Monoclinic Cs4LiAgV2O8 from first principles

This crystal was derived from Cs2LiVO4 (Cmc21) by replacing 50% of the Li by Ag in an ordered pattern.

The geometry is from PBEsol (VASP, 520 eV cutoff) under symmetry constraints. Single-point runs followed with the hybrid PBE0 (VASP) and r2SCAN+rVV10 (VASP). Values from the machine-learned potential PET-OMAD-S+D3(BJ) follow a separate relaxation.

Computing times, on virtual CPUs of a shared server
Method | k-points | One run
PBEsol (VASP) | 5×5×3 | 4.2 min on 6 CPUs
r2SCAN+rVV10 (VASP) | 5×5×3 | 11 min on 6 CPUs
PBE0 (VASP) | 3×3×2 | 8.5 min on 16 CPUs
PET-OMAD-S+D3(BJ) | n/a | under 1 s on 1 CPU
One run is the wall time to compute the 16-atom cell from scratch, at fixed geometry with those k-points, plus any analysis of its bands, orbitals and charges, which differs between methods.

The crystal is monoclinic (Cm). Its primitive cell in extended XYZ format, in Å:
16
Lattice="3.005 6.1836 -0.0052 3.005 -6.1836 0.0052 0 0.0069 -8.3159" pbc="T T T"
Ag 3.005 -3.533 -6.813
Li 3.005 3.684 -2.731
O 1.602 -1.857 -1.856
O 4.394 1.65 -5.709
O 3.005 -1.466 -7.777
O 3.005 1.735 -3.289
O 4.408 -1.857 -1.856
O 1.616 1.65 -5.709
O 3.005 4.005 -4.764
O 3.005 -4.048 -0.789
V 3.005 2.287 -4.911
V 3.005 -2.322 -0.991
Cs 3.005 -1.247 -4.516
Cs 3.005 1.402 -0.323
Cs 3.005 -5.436 -3.319
Cs 3.005 5.403 -7.5

Band gap (eV): PBEsol gives 3.07, PBE0 gives 5.39, r2SCAN+rVV10 gives 3.40
Formation energy (eV/atom): PBEsol gives −2.094
Volume per atom (Å³): PBEsol gives 19.31, PET-OMAD-S+D3(BJ) gives 18.29

In PBEsol the valence edge is mainly O p and Ag d; the conduction edge is mainly V d.

At 0 K, PET-OMAD-S+D3(BJ) finds almost no stiffness against one strain. Its PBEsol energy of mixing from Cs2LiVO4 and Cs2AgVO4 in the Cmc21 structure is +4 meV/atom.